Crystal record: Y2LuNi3In3 (Amm2)

This crystal was built from YNiIn (P-62m) by replacing 33.3% of the Y by Lu in an ordered pattern.

Structure relaxed by r2SCAN in the program VASP. Relaxed separately: PBEsol (VASP) and the machine-learned potential MACE-MPA-0.

Computing times, on virtual CPUs of a shared Intel Xeon server
Method | k-points | One run
r2SCAN (VASP) | 5×5×8 | not given
r2SCAN (GPAW) | 5×5×8 | 7.2 min on 8 CPUs
PBEsol (VASP) | 5×5×8 | not given
MACE-MPA-0 | n/a | under 1 s on 1 CPU
One run is the wall time to compute the 9-atom cell from scratch, at fixed geometry with those k-points, plus any analysis of its bands, orbitals and charges, which differs between methods.

The properties listed below are for a state with no moment on Ni. The density of states is a broadened average over interpolated bands, and can be 20% or more from the value at the Fermi level itself.

Formation energy (eV/atom): r2SCAN gives −0.558, PBEsol gives −0.538, MACE-MPA-0 gives −0.514
Volume per atom (Å³): r2SCAN gives 19.71, PBEsol gives 19.16, MACE-MPA-0 gives 20.17
Bulk modulus (GPa): MACE-MPA-0 gives 82
Density of states within 0.4 eV of E_F (states/eV per atom): r2SCAN gives 0.66, PBEsol gives 0.69

It has no band gap in r2SCAN.

At 0 K, MACE-MPA-0 finds no imaginary vibration in a supercell of 18 atoms.

{"space_group": "Amm2 (No. 38)", "abc_angstrom": [3.736, 12.811, 7.413], "angles": [90, 90, 90], "sites": [["Ni", "2a", 0, 0, 0.0021], ["Ni", "4e", 0.5, 0.1638, 0.4991], ["Lu", "2a", 0, 0, 0.4099], ["Y", "4d", 0, 0.2945, 0.2944], ["In", "2b", 0.5, 0, 0.7437], ["In", "4e", 0.5, 0.1263, 0.1286]]}